Relaxed structures: PdNiSi2

Films of PdNiSi2 with (001) faces were cut to different thicknesses. Each has the bulk's composition, and bare surfaces. Indices refer to the conventional cell of the ordered crystal (P21/m). The in-plane lattice was held at the bulk's, and all atoms relaxed.

PdNiSi2 (P21/m), relaxed in PBEsol (VASP):
{"group": "P2_1/m", "cell": {"a": 5.352, "b": 3.389, "c": 5.837, "beta": 90.44}, "sites": [["Ni", "2e", 0.0085, 0.25, 0.8113], ["Pd", "2e", 0.4951, 0.75, 0.306], ["Si", "2e", 0.1603, 0.25, 0.4192], ["Si", "2e", 0.2978, 0.75, 0.9218]]}

The (001) surface of PdNiSi2 (P21/m), 5.8 Å film, relaxed in PBEsol (VASP):
8
Lattice="5.3517 0 0 0 3.3893 0 0 0 17.92" pbc="T T F"
Si 3.93 0.847 6.64
Ni 5.271 2.542 7.3
Pd 2.645 2.542 7.762
Si 0.898 0.847 8.458
Si 4.408 2.542 9.462
Pd 2.661 0.847 10.158
Ni 0.036 0.847 10.62
Si 1.377 2.542 11.28

The (001) surface of PdNiSi2 (P21/m), 11.7 Å film, relaxed in PBEsol (VASP):
16
Lattice="5.3517 0 0 0 3.3893 0 0 0 23.754" pbc="T T F"
Si 3.923 0.847 6.655
Ni 5.274 2.542 7.296
Pd 2.646 2.542 7.776
Si 0.875 0.847 8.466
Si 4.455 2.542 9.446
Pd 2.677 0.847 10.096
Ni 0.009 0.847 10.779
Si 1.545 2.542 11.415
Si 3.716 0.847 12.339
Ni 5.253 2.542 12.975
Pd 2.585 2.542 13.658
Si 0.806 0.847 14.308
Si 4.387 2.542 15.288
Pd 2.615 0.847 15.978
Ni 5.339 0.847 16.458
Si 1.339 2.542 17.099

The (001) surface of PdNiSi2 (P21/m), 17.5 Å film, relaxed in PBEsol (VASP):
24
Lattice="5.3517 0 0 0 3.3893 0 0 0 29.588" pbc="T T F"
Si 3.914 0.847 6.624
Ni 5.273 2.542 7.301
Pd 2.651 2.542 7.775
Si 0.881 0.847 8.457
Si 4.453 2.542 9.441
Pd 2.677 0.847 10.096
Ni 0.011 0.847 10.783
Si 1.552 2.542 11.421
Si 3.717 0.847 12.343
Ni 5.258 2.542 12.982
Pd 2.59 2.542 13.662
Si 0.794 0.847 14.321
Si 4.422 2.542 15.267
Pd 2.626 0.847 15.926
Ni 5.31 0.847 16.606
Si 1.499 2.542 17.245
Si 3.664 0.847 18.167
Ni 5.205 2.542 18.805
Pd 2.539 2.542 19.492
Si 0.763 0.847 20.147
Si 4.335 2.542 21.131
Pd 2.565 0.847 21.813
Ni 5.294 0.847 22.287
Si 1.302 2.542 22.964
